Crystal record: La5TaNbO12 (C2)

This crystal was built from La5Nb2O12 (C2/m) by replacing 50% of the Nb by Ta in an ordered pattern.

r2SCAN: meta-GGA DFT (VASP), gave the structure
PBEsol: plane-wave DFT (VASP), relaxed for itself

Computing times, on virtual CPUs of a shared Intel Xeon server
Method | k-points | One run
r2SCAN (VASP) | 6×6×4 | not given
PBEsol (VASP) | 6×6×4 | not given
PBEsol+DMFT (w2dynamics) | 6×6×4 | 15 min on 8 CPUs
One run is the wall time to compute the 19-atom cell from scratch, at fixed geometry with those k-points, plus any analysis of its bands, orbitals and charges, which differs between methods. DMFT's k-points and times are for primitive cells, which can have fewer atoms, and one run covers its bands and all the iterations of its loop.

The density of states is a broadened average over interpolated bands, and can be 20% or more from the value at the Fermi level itself.

{"space_group": "C2 (No. 5)", "abc_angstrom": [12.984, 6.107, 7.826], "angles": [90, 107.35, 90], "sites": [["O", "4c", 0.0016, 0.0061, 0.6818], ["O", "4c", 0.0013, 0.4952, 0.3223], ["O", "4c", 0.1563, 0.2487, 0.0791], ["O", "4c", 0.1556, 0.7508, 0.0786], ["O", "4c", 0.1583, 0.2631, 0.5779], ["O", "4c", 0.3428, 0.2369, 0.4225], ["Ta", "2b", 0, 0.2397, 0.5], ["Nb", "2b", 0, 0.7604, 0.5], ["La", "2a", 0, 0.0002, 0], ["La", "4c", 0.3071, 0.9993, 0.14], ["La", "4c", 0.1929, 0.4997, 0.3313]]}

Property | Method and value
Formation energy (eV/atom) | r2SCAN gives −3.603, PBEsol gives −3.382
Volume per atom (Å³) | r2SCAN gives 15.59, PBEsol gives 15.24
Density of states within 0.4 eV of E_F (states/eV per atom) | r2SCAN gives 0.11, PBEsol gives 0.10

It has no band gap in r2SCAN, and the states at the Fermi level are mainly Nb d and Ta d. r2SCAN in the program GPAW has no result, as it didn't converge within the allowed steps. PBEsol in the program GPAW has no result, as it didn't converge within the allowed steps. Dynamical mean-field theory (PBEsol+DMFT in w2dynamics; U = 3.1 eV and J = 0.48 eV on Nb d; a static U of 8 eV on O p; no 4f states) describes the paramagnet at 600 K. Such results depend on U and J, and some true Mott insulators stay metals. The paramagnet is a bad metal, in which d electrons of Nb scatter too strongly to form quasiparticles, so it has no mass enhancement. It has no large unscreened d moment.

At 0 K, the machine-learned potential MACE-MPA-0 finds no imaginary vibration at the zone centre. Its r2SCAN energy of mixing from La5Nb2O12 and La5Ta2O12 in the C2/m structure is −3 meV/atom.